Relaxed structures: RuO4

Hydrostatic pressure was applied to RuO4. The atoms and the lattice relaxed at each pressure.

RuO4 (C2/c), at 1 GPa, relaxed in HSE06+D3 (VASP):
{"group": "C2/c", "cell": {"a": 9.185, "b": 4.393, "c": 8.404, "beta": 116.71}, "sites": [["O", "8f", 0.1167, 0.0194, 0.4225], ["O", "8f", 0.118, 0.4589, 0.1941], ["Ru", "4e", 0, 0.2393, 0.25]]}

RuO4 (C2/c), at 1 GPa, relaxed in rev-vdW-DF2 (VASP):
{"group": "C2/c", "cell": {"a": 9.094, "b": 4.287, "c": 8.231, "beta": 116.67}, "sites": [["O", "8f", 0.1204, 0.0139, 0.429], ["O", "8f", 0.1208, 0.4724, 0.191], ["Ru", "4e", 0, 0.2433, 0.25]]}

RuO4 (C2/c), at 1 GPa, relaxed in r2SCAN+D3(BJ) (VASP):
{"group": "C2/c", "cell": {"a": 8.994, "b": 4.228, "c": 8.137, "beta": 116.68}, "sites": [["O", "8f", 0.1208, 0.0131, 0.4299], ["O", "8f", 0.1214, 0.4749, 0.1909], ["Ru", "4e", 0, 0.2442, 0.25]]}

RuO4 (C2/c), at 2 GPa, relaxed in HSE06+D3 (VASP):
{"group": "C2/c", "cell": {"a": 9.033, "b": 4.307, "c": 8.256, "beta": 116.73}, "sites": [["O", "8f", 0.1189, 0.0147, 0.4255], ["O", "8f", 0.1197, 0.4629, 0.1927], ["Ru", "4e", 0, 0.2389, 0.25]]}
